Relaxed structures from a DFT study of Al on Ge's site in GeSe (Pnma)

They can include metastable forms and reference structures, such as a clean host or a free molecule. Learned potentials proposed many of the starting structures, and made any amorphous part.

A periodic cell (AlGe47Se48, charge +1), relaxed in r2SCAN+rVV10:
96
Lattice="-10.9665 0 9.0978 10.9665 0 9.0978 0 11.3908 9.0978" pbc="T T T"
Se -1.628 0.977 2.31
Ge -1.385 2.872 4.013
Se 3.857 0.981 4.526
Ge 1.333 0.981 5.103
Ge 1.304 4.768 5.131
Ge -4.111 0.975 6.295
Se -1.607 0.976 6.847
Se 1.606 2.865 6.812
Se -1.614 4.782 6.849
Se 1.605 6.657 6.829
Ge 4.119 2.859 7.386
Ge -1.337 2.879 8.552
Ge -1.371 6.676 8.563
Se -6.917 0.987 8.914
Se 3.853 0.98 9.1
Se -3.836 2.88 9.137
Se 7.08 2.872 9.137
Se 3.852 4.757 9.082
Se -3.874 6.67 9.13
Ge 1.373 8.508 9.534
Ge 1.343 0.98 9.665
Ge 1.34 4.753 9.651
Al -8.938 0.984 10.067
Ge -4.076 0.977 10.839
Ge -4.112 4.773 10.836
Ge 6.827 4.771 10.842
Ge -4.135 8.566 10.841
Ge 6.835 0.974 10.852
Se -9.376 2.923 11.287
Se 1.6 6.688 11.32
Se 1.588 10.428 11.275
Se -1.593 0.976 11.417
Se 1.605 2.874 11.374
Se -1.618 4.778 11.412
Se -1.63 8.574 11.405
Ge 4.109 2.886 11.938
Ge -6.867 6.684 11.93
Ge 4.099 6.678 11.925
Ge -6.766 2.918 11.98
Ge 4.201 10.439 11.97
Ge -1.379 2.881 13.122
Ge -1.378 6.679 13.114
Ge -1.387 10.468 13.111
Se -7.141 4.786 13.645
Se 3.816 4.787 13.64
Se -7.157 8.57 13.643
Se 3.827 8.573 13.64
Se 3.851 0.983 13.652
Se -3.897 2.877 13.666
Se 7.086 2.874 13.684
Se -3.881 6.667 13.687
Se 7.082 6.665 13.678
Se -3.882 10.467 13.683
Ge 1.35 0.979 14.211
Ge 1.299 4.782 14.232
Ge 1.306 8.588 14.228
Ge -4.164 0.974 15.374
Ge -4.136 4.766 15.39
Ge 6.846 4.77 15.388
Ge -4.121 8.567 15.387
Ge 6.827 8.563 15.381
Se -1.661 0.973 15.942
Se 1.615 2.862 15.943
Se 1.606 6.693 15.922
Se 1.606 10.488 15.911
Se -1.629 4.763 15.959
Se -1.616 8.561 15.953
Se 9.336 8.578 15.954
Ge 4.133 2.994 16.348
Ge -6.829 10.366 16.351
Ge -6.83 6.626 16.458
Ge 4.135 6.73 16.456
Ge 4.121 10.493 16.484
Ge -1.399 2.865 17.663
Ge -1.376 6.665 17.668
Ge -1.339 10.463 17.654
Ge 9.565 10.471 17.664
Se 3.879 4.803 18.137
Se -7.083 8.553 18.138
Se -3.88 6.669 18.226
Se 3.858 8.596 18.182
Se -3.84 10.466 18.229
Se 7.077 10.468 18.236
Ge 1.371 4.844 18.639
Ge 1.347 8.602 18.745
Ge -4.117 8.571 19.928
Se 1.601 6.668 20.418
Se -1.632 4.767 20.501
Se -1.622 8.564 20.506
Se 1.606 10.476 20.474
Ge 4.11 10.471 21.04
Ge -1.38 6.662 22.207
Ge -1.382 10.457 22.22
Se -3.9 10.463 22.763
Ge 1.293 8.569 23.338
Se 1.617 10.489 25.048

A periodic cell (AlGe23Se24, charge +1), relaxed in r2SCAN+rVV10:
48
Lattice="0 -3.7969 -9.0978 0 -11.3908 0 -10.9665 0 -4.5489" pbc="T T T"
Ge -9.678 -10.414 -13.105
Ge -9.68 -6.72 -13.107
Al -9.912 -14.265 -12.333
Se -9.273 -8.557 -11.417
Se -9.342 -12.198 -11.277
Se -9.324 -4.927 -11.274
Ge -6.801 -12.308 -10.802
Ge -6.757 -8.526 -10.811
Ge -6.779 -4.734 -10.807
Ge -1.344 -8.606 -9.589
Se -7.131 -10.413 -9.123
Se -7.077 -6.654 -9.098
Se -3.702 -4.838 -9.068
Se -7.122 -2.835 -9.135
Se -3.793 -12.419 -9.036
Se -3.801 -8.62 -9.004
Ge -9.64 -10.415 -8.635
Ge -9.591 -6.652 -8.642
Ge -9.605 -2.901 -8.623
Ge -4.015 -2.961 -7.413
Ge -4.136 -10.53 -7.311
Ge -4.113 -6.711 -7.347
Se -9.397 -12.371 -6.994
Se -9.409 -8.515 -6.919
Se -9.3 -4.768 -6.933
Se -1.633 -10.469 -6.754
Se -1.627 -6.708 -6.776
Se -1.387 -2.9 -6.805
Ge -6.845 -4.718 -6.291
Ge -7.026 -12.233 -6.194
Ge -7.02 -8.595 -6.203
Ge -1.218 -12.315 -5.073
Ge -1.339 -8.574 -5.059
Ge -1.19 -4.86 -5.081
Se -3.72 -12.45 -4.572
Se -7.833 -10.447 -4.573
Se -7.219 -6.624 -4.61
Se -7.231 -2.827 -4.62
Se -3.829 -8.62 -4.533
Se -3.699 -4.797 -4.536
Ge -4.135 -10.559 -2.887
Ge -4.169 -6.705 -2.883
Ge -4.075 -2.926 -2.858
Se -1.681 -10.485 -2.269
Se -1.704 -6.699 -2.184
Se -1.605 -2.912 -2.196
Ge -1.348 -8.595 -0.563
Ge -1.249 -0.977 -0.602

A periodic cell (AlGe47Se48, charge +1), relaxed in r2SCAN+rVV10:
96
Lattice="-10.9665 0 9.0978 10.9665 0 9.0978 0 11.3908 9.0978" pbc="T T T"
Se -1.414 0.945 2.297
Ge -1.322 2.921 4.047
Se 3.839 0.959 4.534
Ge 1.343 0.958 5.128
Ge 1.319 4.789 5.138
Ge -4.132 0.93 6.264
Se 1.602 2.861 6.811
Se 1.604 6.692 6.819
Se -1.642 0.937 6.869
Se -1.655 4.728 6.865
Ge 4.111 2.872 7.348
Ge -1.422 2.83 8.578
Ge -1.39 6.629 8.563
Se -7.738 0.964 9.12
Se 3.884 0.963 9.057
Se -3.937 2.819 9.136
Se 7.157 2.839 9.116
Se 3.851 4.767 9.051
Se -3.893 6.626 9.12
Ge 1.375 0.96 9.613
Ge 1.346 4.738 9.614
Ge 1.305 8.49 9.626
Al -9.899 0.964 10.404
Ge 6.943 0.932 10.776
Ge -4.168 4.73 10.833
Ge 6.815 4.732 10.829
Ge -4.148 8.527 10.825
Ge -4.143 0.933 10.856
Se 1.611 2.854 11.323
Se 1.603 6.623 11.328
Se -1.647 0.94 11.396
Se -1.662 4.729 11.385
Se -1.642 8.509 11.395
Se -9.416 3.019 11.506
Se 1.554 10.288 11.489
Ge 4.107 2.858 11.903
Ge 4.114 6.647 11.922
Ge -6.857 6.674 11.918
Ge -6.851 2.88 11.953
Ge 4.121 10.438 11.95
Ge -1.397 2.841 13.094
Ge -1.369 6.607 13.098
Ge -1.303 10.349 13.127
Se 3.833 0.966 13.61
Se 7.127 2.813 13.637
Se 3.835 4.74 13.615
Se -7.133 4.792 13.646
Se 3.842 8.526 13.648
Se -7.131 8.576 13.614
Se -3.823 10.449 13.632
Se -3.906 2.845 13.662
Se -3.874 6.629 13.688
Se 7.077 6.634 13.686
Ge 1.319 0.961 14.112
Ge 1.32 4.775 14.14
Ge 1.328 8.529 14.233
Ge -4.201 0.935 15.354
Ge -4.159 4.726 15.387
Ge 6.817 4.707 15.358
Ge 6.805 8.534 15.386
Ge -4.145 8.551 15.352
Se 1.525 2.871 15.817
Se -1.683 0.937 15.88
Se -1.634 4.735 15.948
Se 1.605 6.622 15.912
Se 9.328 8.533 15.942
Se 1.606 10.448 15.913
Se -1.654 8.535 15.971
Ge 4.106 6.63 16.467
Ge -6.858 6.689 16.46
Ge 4.115 10.445 16.451
Ge 3.951 2.787 16.554
Ge -7.019 10.534 16.552
Ge -1.332 2.81 17.578
Ge 9.628 10.45 17.581
Ge -1.389 6.637 17.67
Ge -1.418 10.435 17.68
Se 3.794 4.739 18.189
Se -3.891 6.637 18.223
Se 3.849 8.547 18.154
Se -7.169 8.577 18.181
Se -3.931 10.442 18.231
Se 7.146 10.424 18.209
Ge 1.302 4.814 18.733
Ge 1.345 8.571 18.715
Ge -4.169 8.531 19.929
Se 1.598 6.685 20.429
Se 1.614 10.456 20.423
Se -1.649 4.763 20.508
Se -1.666 8.541 20.486
Ge 4.108 10.467 21.004
Ge -1.385 6.664 22.209
Ge -1.395 10.43 22.193
Se -3.905 10.421 22.76
Ge 1.319 8.536 23.239
Se 1.525 10.439 24.917

A periodic cell (AlGe23Se24, net moment 1 μB), relaxed in r2SCAN+rVV10:
48
Lattice="0 -3.7969 -9.0978 0 -11.3908 0 -10.9665 0 -4.5489" pbc="T T T"
Al -9.705 -14.229 -12.999
Se -9.416 -12.301 -11.485
Se -9.342 -8.532 -11.467
Se -9.41 -4.759 -11.478
Ge -6.919 -12.311 -10.891
Ge -6.853 -8.506 -10.869
Ge -6.907 -4.696 -10.896
Ge -1.337 -8.553 -9.623
Se -7.205 -10.417 -9.196
Se -7.163 -6.6 -9.196
Se -7.22 -2.815 -9.207
Se -3.74 -12.402 -9.044
Se -3.808 -8.579 -9.05
Se -3.718 -4.769 -9.04
Ge -9.669 -10.426 -8.601
Ge -9.638 -6.63 -8.622
Ge -9.689 -2.851 -8.59
Ge -4.155 -10.507 -7.391
Ge -4.152 -6.672 -7.384
Ge -4.143 -2.9 -7.374
Se -9.327 -12.334 -6.928
Se -9.332 -8.519 -6.923
Se -9.301 -4.745 -6.928
Se -1.707 -10.453 -6.724
Se -1.705 -6.667 -6.718
Se -1.69 -2.87 -6.697
Ge -6.863 -12.289 -6.291
Ge -6.86 -8.504 -6.287
Ge -6.829 -4.696 -6.277
Ge -1.38 -12.344 -5.038
Ge -1.408 -8.556 -5.033
Ge -1.379 -4.778 -5.013
Se -7.344 -10.413 -4.652
Se -7.206 -6.614 -4.616
Se -7.217 -2.801 -4.611
Se -3.853 -12.379 -4.476
Se -3.878 -8.593 -4.469
Se -3.849 -4.785 -4.448
Ge -9.688 -6.61 -4.069
Ge -9.696 -2.867 -4.062
Ge -4.17 -10.497 -2.777
Ge -4.162 -6.704 -2.771
Ge -4.137 -2.881 -2.771
Se -1.665 -10.452 -2.246
Se -1.666 -6.661 -2.205
Se -1.643 -2.857 -2.2
Ge -1.245 -8.598 -0.547
Ge -1.22 -0.892 -0.543

A periodic cell (AlGe23Se24, net moment 1 μB), relaxed in r2SCAN+rVV10 with forces of up to 0.19 eV/Å left:
48
Lattice="0 -3.7969 -9.0978 0 -11.3908 0 -10.9665 0 -4.5489" pbc="T T T"
Ge -9.665 -6.656 -13.101
Al -9.875 -14.236 -12.842
Se -9.364 -12.284 -11.412
Se -9.286 -8.53 -11.431
Se -9.353 -4.784 -11.391
Ge -6.845 -12.308 -10.87
Ge -6.822 -4.698 -10.875
Ge -6.782 -8.499 -10.834
Ge -1.263 -8.594 -9.608
Se -7.119 -10.412 -9.166
Se -7.082 -6.598 -9.156
Se -7.117 -2.81 -9.18
Se -3.672 -12.421 -9.014
Se -3.731 -8.612 -9.017
Se -3.632 -4.797 -9.005
Ge -9.595 -10.429 -8.616
Ge -9.566 -6.632 -8.634
Ge -9.589 -2.858 -8.61
Ge -4.112 -10.53 -7.352
Ge -4.098 -6.712 -7.353
Ge -4.063 -2.92 -7.353
Se -9.281 -12.352 -6.948
Se -9.293 -8.523 -6.939
Se -9.258 -4.744 -6.938
Se -1.655 -10.49 -6.693
Se -1.651 -6.708 -6.672
Se -1.594 -2.902 -6.661
Ge -6.803 -4.707 -6.269
Ge -6.851 -12.266 -6.225
Ge -6.862 -8.539 -6.231
Ge -1.317 -12.369 -5.001
Ge -1.354 -8.605 -4.997
Ge -1.334 -4.825 -4.958
Se -7.476 -10.427 -4.597
Se -7.19 -6.618 -4.596
Se -7.194 -2.817 -4.588
Se -3.806 -12.421 -4.461
Se -3.841 -8.631 -4.463
Se -3.813 -4.816 -4.432
Ge -9.662 -6.61 -4.014
Ge -4.152 -10.539 -2.779
Ge -4.113 -6.74 -2.754
Ge -4.082 -2.917 -2.743
Se -1.635 -10.487 -2.231
Se -1.61 -6.702 -2.184
Se -1.588 -2.9 -2.184
Ge -1.176 -8.653 -0.543
Ge -1.126 -0.911 -0.54

A periodic cell (AlGe47Se48, net moment 1 μB), relaxed in r2SCAN+rVV10:
96
Lattice="-10.9665 0 9.0978 10.9665 0 9.0978 0 11.3908 9.0978" pbc="T T T"
Se -1.621 0.96 2.324
Ge -1.368 2.862 4.024
Se 3.84 0.948 4.516
Ge 1.336 0.946 5.104
Ge 1.34 4.748 5.107
Ge -4.137 0.957 6.287
Se 1.616 2.844 6.806
Se 1.618 6.645 6.807
Se -1.633 0.957 6.86
Se -1.627 4.761 6.854
Ge 4.126 2.845 7.365
Ge -1.376 2.86 8.562
Ge -1.358 6.663 8.554
Se -7.158 0.949 9.043
Se 3.867 0.946 9.07
Se 7.141 2.839 9.128
Se -3.883 2.859 9.12
Se 3.866 4.746 9.068
Se -3.867 6.663 9.119
Ge 1.363 0.947 9.629
Ge 1.36 4.735 9.633
Ge 1.348 8.517 9.616
Al -9.519 0.95 9.79
Ge -4.137 0.958 10.825
Ge 6.843 0.958 10.831
Ge 6.839 4.738 10.818
Ge -4.137 4.765 10.823
Ge -4.129 8.566 10.825
Se 1.619 2.841 11.339
Se -9.384 2.86 11.33
Se 1.616 6.639 11.332
Se 1.578 10.423 11.323
Se -1.632 0.958 11.383
Se -1.632 4.758 11.392
Se -1.63 8.554 11.404
Ge 4.126 2.849 11.915
Ge -6.864 2.853 11.92
Ge -6.848 6.643 11.923
Ge 4.12 6.645 11.92
Ge 4.096 10.435 11.913
Ge -1.366 2.855 13.088
Ge -1.362 6.653 13.103
Ge -1.37 10.444 13.121
Se 3.857 0.95 13.621
Se -7.119 4.749 13.63
Se 3.851 4.745 13.621
Se -7.123 8.542 13.622
Se 3.844 8.542 13.624
Se -3.87 2.855 13.663
Se 7.093 2.857 13.68
Se -3.866 6.642 13.681
Se 7.1 6.656 13.679
Se -3.875 10.448 13.681
Ge 1.354 0.946 14.182
Ge 1.34 4.74 14.191
Ge 1.339 8.537 14.203
Ge -4.138 0.958 15.367
Ge -4.108 4.741 15.389
Ge 6.836 4.76 15.383
Ge -4.131 8.542 15.38
Ge 6.853 8.56 15.383
Se -1.626 0.956 15.93
Se 1.613 2.839 15.895
Se -1.602 4.742 15.944
Se 1.619 6.637 15.9
Se 9.358 8.562 15.948
Se 1.616 10.439 15.904
Se -1.629 8.548 15.954
Ge 4.116 2.855 16.46
Ge -6.837 6.645 16.461
Ge 4.128 6.645 16.46
Ge -6.852 10.431 16.457
Ge 4.127 10.439 16.461
Ge -1.3 2.818 17.646
Ge -1.356 6.642 17.649
Ge 9.655 10.483 17.65
Ge -1.378 10.447 17.665
Se 3.856 4.748 18.167
Se -3.866 6.642 18.213
Se -7.109 8.541 18.169
Se 3.867 8.542 18.168
Se -3.884 10.444 18.217
Se 7.133 10.46 18.226
Ge 1.349 4.765 18.719
Ge 1.36 8.547 18.727
Ge -4.139 8.539 19.918
Se 1.615 6.647 20.432
Se 1.618 10.439 20.435
Se -1.632 4.751 20.505
Se -1.633 8.547 20.485
Ge 4.121 10.437 21.016
Ge -1.362 6.655 22.199
Ge -1.367 10.446 22.185
Se -3.871 10.448 22.761
Ge 1.335 8.545 23.297
Se 1.611 10.447 24.999

A periodic cell (AlGe23Se24, charge +1), relaxed in HSE06:
48
Lattice="0 -3.7969 -9.0978 0 -11.3908 0 -10.9665 0 -4.5489" pbc="T T T"
Se -9.407 -12.445 -11.806
Se -9.408 -4.698 -11.662
Se -9.333 -8.544 -11.568
Ge -6.983 -12.331 -10.847
Ge -6.915 -8.491 -10.827
Ge -6.963 -4.657 -10.745
Ge -1.398 -12.382 -9.568
Ge -1.368 -8.588 -9.562
Ge -1.444 -4.799 -9.537
Se -7.357 -10.419 -9.2
Se -7.32 -6.575 -9.154
Se -3.866 -12.396 -9.07
Se -3.911 -4.823 -9.056
Se -7.466 -2.741 -9.106
Se -3.843 -8.598 -9.048
Ge -9.783 -6.61 -8.451
Ge -9.772 -10.383 -8.422
Ge -9.915 -2.775 -8.299
Ge -4.139 -10.511 -7.387
Ge -4.136 -6.726 -7.357
Ge -4.189 -2.915 -7.384
Se -1.666 -10.482 -6.8
Se -9.317 -8.528 -6.77
Se -1.644 -6.672 -6.785
Se -9.329 -4.718 -6.8
Se -1.718 -2.877 -6.828
Se -9.306 -12.048 -6.511
Ge -6.748 -12.32 -6.372
Ge -6.747 -8.39 -6.408
Ge -6.781 -4.656 -6.323
Ge -1.293 -4.74 -5.162
Ge -1.327 -12.382 -5.149
Ge -1.273 -8.586 -5.131
Se -6.753 -10.359 -4.74
Se -7.069 -6.583 -4.655
Se -7.096 -2.784 -4.625
Se -3.759 -12.409 -4.505
Se -3.708 -8.606 -4.488
Se -3.716 -4.813 -4.506
Al -9.028 -10.55 -4.179
Ge -9.572 -6.599 -4.236
Ge -9.596 -2.88 -4.18
Ge -4.11 -2.929 -2.852
Ge -4.095 -10.514 -2.817
Ge -4.083 -6.72 -2.831
Se -1.66 -10.504 -2.153
Se -1.64 -6.684 -2.163
Se -1.666 -2.888 -2.147

A periodic cell (AlGe23Se24, net moment 1 μB), relaxed in HSE06:
48
Lattice="0 -3.7969 -9.0978 0 -11.3908 0 -10.9665 0 -4.5489" pbc="T T T"
Al -9.521 -14.191 -13.046
Se -9.351 -12.282 -11.5
Se -9.308 -8.506 -11.488
Se -9.36 -4.714 -11.504
Ge -6.879 -12.267 -10.844
Ge -6.843 -8.48 -10.837
Ge -6.876 -4.685 -10.847
Ge -1.288 -12.419 -9.611
Ge -1.348 -8.582 -9.621
Ge -1.303 -4.749 -9.613
Se -7.209 -10.379 -9.156
Se -7.171 -6.585 -9.161
Se -7.219 -2.788 -9.181
Se -3.781 -12.406 -9.062
Se -3.819 -8.607 -9.067
Se -3.788 -4.802 -9.059
Ge -9.67 -10.408 -8.557
Ge -9.646 -6.616 -8.582
Ge -9.682 -2.81 -8.556
Ge -4.149 -10.522 -7.396
Ge -4.153 -6.711 -7.397
Ge -4.151 -2.914 -7.393
Se -9.311 -12.303 -6.879
Se -9.325 -8.508 -6.884
Se -9.297 -4.719 -6.906
Se -1.689 -10.483 -6.77
Se -1.691 -6.679 -6.768
Se -1.687 -2.897 -6.759
Ge -6.83 -12.294 -6.32
Ge -6.839 -8.463 -6.314
Ge -6.824 -4.677 -6.294
Ge -1.349 -12.38 -5.096
Ge -1.353 -8.579 -5.097
Ge -1.345 -4.788 -5.079
Se -7.18 -10.393 -4.67
Se -7.163 -6.589 -4.626
Se -7.173 -2.787 -4.622
Se -3.81 -12.406 -4.505
Se -3.809 -8.608 -4.497
Se -3.806 -4.814 -4.49
Ge -9.635 -6.592 -4.084
Ge -9.645 -2.83 -4.079
Ge -4.134 -10.515 -2.821
Ge -4.119 -6.723 -2.81
Ge -4.121 -2.917 -2.819
Se -1.66 -10.483 -2.218
Se -1.653 -6.699 -2.191
Se -1.656 -2.878 -2.191

A periodic cell (AlGe23Se24, charge -1), relaxed in HSE06:
48
Lattice="0 -3.7969 -9.0978 0 -11.3908 0 -10.9665 0 -4.5489" pbc="T T T"
Ge -9.742 -10.384 -13.111
Al -9.799 -14.222 -13.006
Ge -9.763 -6.662 -13.045
Se -9.433 -12.3 -11.465
Se -9.311 -8.543 -11.388
Se -9.371 -4.744 -11.407
Ge -6.939 -12.314 -10.875
Ge -6.795 -8.51 -10.831
Ge -6.887 -4.67 -10.834
Se -7.171 -10.431 -9.17
Se -7.136 -6.601 -9.167
Se -7.283 -2.783 -9.16
Se -3.705 -12.456 -9.106
Se -3.823 -8.627 -9.13
Se -3.527 -4.806 -9.056
Ge -9.673 -10.344 -8.71
Ge -9.629 -6.613 -8.694
Ge -9.778 -2.871 -8.618
Ge -4.124 -10.555 -7.469
Ge -4.123 -6.66 -7.484
Ge -4.12 -3.007 -7.467
Se -9.412 -12.284 -6.983
Se -9.339 -8.497 -6.987
Se -9.357 -4.741 -6.958
Se -1.711 -10.512 -6.743
Se -1.707 -6.743 -6.721
Se -1.696 -2.927 -6.66
Ge -6.888 -8.502 -6.279
Ge -6.887 -4.669 -6.293
Ge -6.932 -12.261 -6.236
Ge -1.431 -12.409 -5.032
Ge -1.462 -8.61 -5.045
Ge -1.482 -4.824 -4.934
Se -7.414 -10.394 -4.627
Se -7.269 -6.596 -4.637
Se -3.98 -4.912 -4.602
Se -7.289 -2.79 -4.61
Se -3.893 -12.416 -4.489
Se -3.926 -8.722 -4.446
Ge -4.155 -3.013 -2.879
Ge -4.214 -6.777 -2.845
Ge -4.08 -10.625 -2.691
Se -1.728 -2.965 -2.427
Se -1.515 -10.42 -2.3
Se -1.733 -6.706 -2.31
Ge -1.388 -4.737 -0.725
Ge -0.488 -0.63 -0.678
Ge -1.231 -8.585 -0.625

A periodic cell (AlGe23Se24, charge +1), relaxed in DD-RSH-CAM:
48
Lattice="0 -3.7969 -9.0978 0 -11.3908 0 -10.9665 0 -4.5489" pbc="T T T"
Se -9.402 -12.449 -11.803
Se -9.405 -4.694 -11.663
Se -9.333 -8.545 -11.569
Ge -6.971 -12.33 -10.846
Ge -6.907 -8.491 -10.828
Ge -6.954 -4.658 -10.744
Ge -1.39 -12.379 -9.565
Ge -1.359 -8.586 -9.558
Ge -1.437 -4.799 -9.533
Se -7.359 -10.418 -9.196
Se -3.868 -12.397 -9.075
Se -3.844 -8.598 -9.053
Se -7.321 -6.576 -9.149
Se -3.915 -4.825 -9.061
Se -7.467 -2.741 -9.102
Ge -9.785 -10.385 -8.424
Ge -9.796 -6.609 -8.449
Ge -9.931 -2.777 -8.303
Ge -4.147 -10.512 -7.388
Ge -4.145 -6.727 -7.356
Ge -4.198 -2.916 -7.383
Se -1.664 -10.48 -6.802
Se -9.319 -8.53 -6.768
Se -1.642 -6.673 -6.787
Se -9.329 -4.717 -6.796
Se -1.716 -2.875 -6.83
Se -9.307 -12.051 -6.509
Ge -6.739 -12.316 -6.373
Ge -6.739 -8.391 -6.408
Ge -6.771 -4.655 -6.323
Ge -1.281 -4.739 -5.163
Ge -1.316 -12.381 -5.147
Ge -1.26 -8.587 -5.129
Se -6.756 -10.357 -4.734
Se -7.066 -6.583 -4.651
Se -7.095 -2.782 -4.623
Se -3.759 -12.41 -4.507
Se -3.705 -8.607 -4.491
Se -3.713 -4.815 -4.509
Al -9.038 -10.548 -4.188
Ge -9.578 -6.603 -4.237
Ge -9.603 -2.877 -4.181
Ge -4.12 -2.931 -2.852
Ge -4.106 -10.515 -2.816
Ge -4.093 -6.721 -2.831
Se -1.662 -10.503 -2.153
Se -1.642 -6.681 -2.165
Se -1.667 -2.887 -2.148

A periodic cell (AlGe23Se24, net moment 1 μB), relaxed in DD-RSH-CAM:
48
Lattice="0 -3.7969 -9.0978 0 -11.3908 0 -10.9665 0 -4.5489" pbc="T T T"
Se -9.354 -12.293 -11.505
Se -9.309 -8.497 -11.487
Se -9.367 -4.715 -11.494
Ge -6.867 -4.68 -10.856
Ge -6.868 -12.268 -10.85
Ge -6.832 -8.483 -10.84
Ge -1.284 -12.416 -9.616
Ge -1.341 -8.582 -9.616
Ge -1.295 -4.757 -9.608
Se -7.209 -10.384 -9.158
Se -7.173 -6.581 -9.17
Se -7.223 -2.786 -9.181
Se -3.784 -12.42 -9.058
Se -3.823 -8.607 -9.061
Se -3.791 -4.795 -9.064
Ge -9.682 -10.403 -8.56
Ge -9.654 -6.613 -8.574
Ge -9.696 -2.801 -8.555
Ge -4.159 -10.53 -7.393
Ge -4.161 -6.705 -7.394
Ge -4.171 -2.922 -7.38
Se -9.313 -12.295 -6.877
Se -9.332 -8.512 -6.874
Se -9.305 -4.71 -6.901
Se -1.683 -10.482 -6.777
Se -1.683 -6.693 -6.773
Se -1.686 -2.888 -6.77
Ge -6.821 -12.29 -6.318
Ge -6.825 -8.455 -6.325
Ge -6.814 -4.681 -6.301
Ge -1.338 -12.379 -5.096
Ge -1.338 -8.585 -5.092
Ge -1.339 -4.788 -5.09
Se -7.175 -10.381 -4.67
Se -7.161 -6.59 -4.623
Se -7.17 -2.795 -4.624
Se -3.808 -12.407 -4.501
Se -3.81 -8.606 -4.501
Se -3.803 -4.817 -4.478
Ge -9.641 -6.589 -4.083
Ge -9.652 -2.823 -4.085
Al -9.519 -10.403 -3.951
Ge -4.143 -10.514 -2.821
Ge -4.126 -6.729 -2.801
Ge -4.132 -2.916 -2.81
Se -1.66 -10.489 -2.215
Se -1.644 -6.692 -2.199
Se -1.652 -2.88 -2.196

A periodic cell (AlGe23Se24, charge -1), relaxed in DD-RSH-CAM:
48
Lattice="0 -3.7969 -9.0978 0 -11.3908 0 -10.9665 0 -4.5489" pbc="T T T"
Ge -9.751 -10.383 -13.108
Al -9.809 -14.208 -13.003
Ge -9.783 -6.665 -13.043
Se -9.428 -12.297 -11.456
Se -9.313 -8.549 -11.378
Se -9.379 -4.734 -11.41
Ge -6.921 -12.314 -10.876
Ge -6.778 -8.508 -10.838
Ge -6.875 -4.666 -10.848
Se -7.159 -10.431 -9.169
Se -7.124 -6.594 -9.173
Se -7.279 -2.786 -9.159
Se -3.694 -12.468 -9.106
Se -3.821 -8.618 -9.122
Se -3.513 -4.808 -9.061
Ge -9.671 -10.345 -8.725
Ge -9.624 -6.617 -8.696
Ge -9.787 -2.862 -8.621
Ge -4.123 -10.561 -7.472
Ge -4.131 -6.654 -7.474
Ge -4.127 -3.012 -7.463
Se -9.414 -12.277 -6.982
Se -9.348 -8.508 -6.984
Se -9.363 -4.734 -6.959
Se -1.701 -10.511 -6.745
Se -1.702 -6.745 -6.726
Se -1.69 -2.919 -6.666
Ge -6.88 -8.499 -6.285
Ge -6.881 -4.67 -6.297
Ge -6.923 -12.256 -6.239
Ge -1.431 -12.405 -5.027
Ge -1.461 -8.612 -5.039
Ge -1.476 -4.821 -4.93
Se -7.422 -10.387 -4.628
Se -7.272 -6.597 -4.638
Se -3.98 -4.91 -4.593
Se -7.3 -2.787 -4.619
Se -3.905 -12.417 -4.489
Se -3.937 -8.722 -4.448
Ge -4.179 -3.009 -2.873
Ge -4.227 -6.78 -2.837
Ge -4.099 -10.628 -2.684
Se -1.738 -2.967 -2.43
Se -1.517 -10.428 -2.299
Se -1.728 -6.709 -2.317
Ge -1.377 -4.744 -0.721
Ge -0.493 -0.654 -0.675
Ge -1.208 -8.596 -0.623
